Ho5Cr2B6 (R-3m)

The starting structure is that of Dy5Co2B6 (R-3m), with Dy replaced by Ho, and Co replaced by Cr.

Method
VASP relaxed the atoms and the lattice in PBE, with PBE PAW potentials (B, Cr_pv, Ho_3), a 520 eV cutoff, Gaussian smearing of 0.1 eV and 6×6×6 k-points along the computed cell's own vectors. The spins are collinear and spin–orbit coupling is left out, so no moment has an orbital part. An atom's moment is the part within a sphere round it, so the atoms' moments needn't add up to the cell's. In a test, such moments on V to Ni lay typically 0.2 to 0.4 μB from measured ordered moments. In a test, a search of spin orders like the one below ended with antiparallel spins for three in four known antiferromagnets, and with parallel ones for seven in eight ferromagnets.

Computing times, on virtual CPUs of a shared Intel Xeon server
Method | k-points | Work | Runs | Total CPU time
PBE (VASP) | 6×6×6 | 1 cell of 13 atoms, relaxed | 8 | 5 h
A total includes any relaxation, mostly from another method's geometry, and further runs for band edges, spin states, other properties or references, whose cells and meshes can differ.

The 4f electrons of Ho are frozen in the core, as in Ho³⁺, so no computed moment includes theirs. By Hund's rules the free ion has 10 μB, from spin and orbit together, and a crystal's field can lower that. The PBE formation energy is against the pure elements, each relaxed by the same method, and has no fitted corrections. In a test on known compounds, such values lay typically 0.05 eV per atom from measured enthalpies, and over 0.18 in one case of ten. It doesn't show whether the crystal is stable against other compounds.

Structure
The crystal is trigonal (R-3m). Its 13-atom cell in POSCAR format:
Ho5Cr2B6
1.0
-2.7149 4.7024 0
2.7149 4.7024 0
-2.7149 -1.5675 -7.7319
B Cr Ho
6 2 5
Direct
0.1656 0.3344 0.5
0.5 0.6656 0.5
0.8344 0 0.5
0.5 0.3344 0.5
0.1656 0 0.5
0.8344 0.6656 0.5
0.887 0.226 0.339
0.113 0.774 0.661
0 0 0
0.75 0.4999 0.7499
0.25 0.5001 0.2501
0.5834 0.8332 0.2498
0.4166 0.1668 0.7502

Spin moments in μB, without the 4f electrons of Ho, in the same order of atoms:
PBE: 0.00 0.00 0.00 0.00 0.00 0.00 0.61 −0.61 0.00 0.03 −0.03 −0.04 0.04

Results
Net spin moment of the 13-atom cell, without the 4f electrons of Ho: PBE gives 0.00 μB
Formation energy: PBE gives −0.415 eV/atom
Volume: PBE gives 15.19 Å³ per atom

In PBE the state given has antiparallel spins that cancel, and no gap or one of under 0.1 eV. Its spins started with sizes of 3 μB on Cr. The crystal was first relaxed from a start with parallel spins, and two other patterns of signs were then tried at that geometry. The lower lay 2 meV per atom of Cr below the first state, so it was relaxed in its turn and is the one given. The first had no atom with a moment of 0.1 μB or more, with a net moment of 0.00 μB for this cell. So small a difference leaves the true order open. The relaxation kept the symmetry of the atoms and their starting spins. Any distortions of under 0.02 Å were then averaged out.